Relaxed structures: KSr2RuO5

Films of KSr2RuO5 with (010) faces were cut to different thicknesses. Each has the bulk's composition, and bare surfaces. Indices refer to the conventional cell of the ordered crystal (Immm). The in-plane lattice was held at the bulk's, and all atoms relaxed.

The (010) surface of KSr2RuO5 (Immm), 6.1 Å film, spin-polarized, not the ground state, relaxed in r2SCAN:
18
Lattice="11.3643 0 0 0 3.9269 0 0 0 18.7067" pbc="T T F"
O 1.45 1.963 6.77
O 9.914 1.963 6.77
Sr 2.374 0 7.824
Sr 8.99 0 7.824
Ru 0 1.963 7.978
O 0 0 8.14
K 5.682 1.963 8.069
O 4.251 0 9.264
O 7.113 0 9.264
O 1.431 1.963 9.443
O 9.933 1.963 9.443
K 0 0 10.638
O 5.682 1.963 10.566
Ru 5.682 0 10.728
Sr 3.308 1.963 10.883
Sr 8.056 1.963 10.883
O 4.232 0 11.936
O 7.132 0 11.936

The (010) surface of KSr2RuO5 (Immm), 6.1 Å film, spin-polarized, not the ground state, relaxed in PBEsol:
18
Lattice="11.352 0 0 0 3.8554 0 0 0 18.7067" pbc="T T F"
O 1.469 1.928 6.781
O 9.883 1.928 6.781
Sr 2.376 0 7.839
Sr 8.976 0 7.839
Ru 0 1.928 7.972
O 0 0 8.083
K 5.676 1.928 8.106
O 4.247 0 9.268
O 7.105 0 9.268
O 1.429 1.928 9.439
O 9.923 1.928 9.439
K 0 0 10.601
O 5.676 1.928 10.624
Ru 5.676 0 10.735
Sr 3.3 1.928 10.867
Sr 8.052 1.928 10.867
O 4.207 0 11.926
O 7.145 0 11.926

The (010) surface of KSr2RuO5 (Immm), 12.2 Å film, spin-polarized, not the ground state, relaxed in r2SCAN:
36
Lattice="11.3643 0 0 0 3.9269 0 0 0 24.794" pbc="T T F"
O 1.457 1.963 6.629
O 9.908 1.963 6.629
Sr 2.361 0 7.787
Sr 9.004 0 7.787
Ru 0 1.963 7.822
O 0 0 8.034
K 5.682 1.963 8.22
O 1.476 1.963 9.232
O 9.888 1.963 9.232
O 4.265 0 9.4
O 7.099 0 9.4
K 0 0 10.799
Ru 5.682 0 10.828
O 5.682 1.963 10.799
Sr 3.158 1.963 10.858
Sr 8.206 1.963 10.858
O 4.223 0 12.113
O 7.141 0 12.113
O 1.459 1.963 12.681
O 9.905 1.963 12.681
Sr 2.524 0 13.937
Sr 8.841 0 13.937
O 0 0 13.995
Ru 0 1.963 13.966
K 5.682 1.963 13.995
O 1.417 1.963 15.395
O 9.947 1.963 15.395
O 4.206 0 15.562
O 7.158 0 15.562
K 0 0 16.574
O 5.682 1.963 16.76
Ru 5.682 0 16.972
Sr 3.321 1.963 17.007
Sr 8.043 1.963 17.007
O 4.225 0 18.165
O 7.139 0 18.165

The (010) surface of KSr2RuO5 (Immm), 12.2 Å film, spin-polarized, not the ground state, relaxed in PBEsol:
36
Lattice="11.352 0 0 0 3.8554 0 0 0 24.794" pbc="T T F"
O 1.446 1.928 6.671
O 9.906 1.928 6.671
Sr 2.373 0 7.856
Sr 8.979 0 7.856
Ru 0 1.928 7.861
O 0 0 8.054
K 5.676 1.928 8.261
O 1.45 1.928 9.261
O 9.902 1.928 9.261
O 4.237 0 9.394
O 7.115 0 9.394
Ru 5.676 0 10.84
O 5.676 1.928 10.829
K 0 0 10.878
Sr 3.173 1.928 10.884
Sr 8.179 1.928 10.884
O 4.199 0 12.135
O 7.153 0 12.135
O 1.477 1.928 12.659
O 9.875 1.928 12.659
Sr 2.503 0 13.91
Sr 8.849 0 13.91
K 5.676 1.928 13.916
O 0 0 13.965
Ru 0 1.928 13.954
O 1.439 1.928 15.4
O 9.913 1.928 15.4
O 4.226 0 15.533
O 7.126 0 15.533
K 0 0 16.533
O 5.676 1.928 16.74
Ru 5.676 0 16.933
Sr 3.303 1.928 16.938
Sr 8.049 1.928 16.938
O 4.23 0 18.123
O 7.122 0 18.123
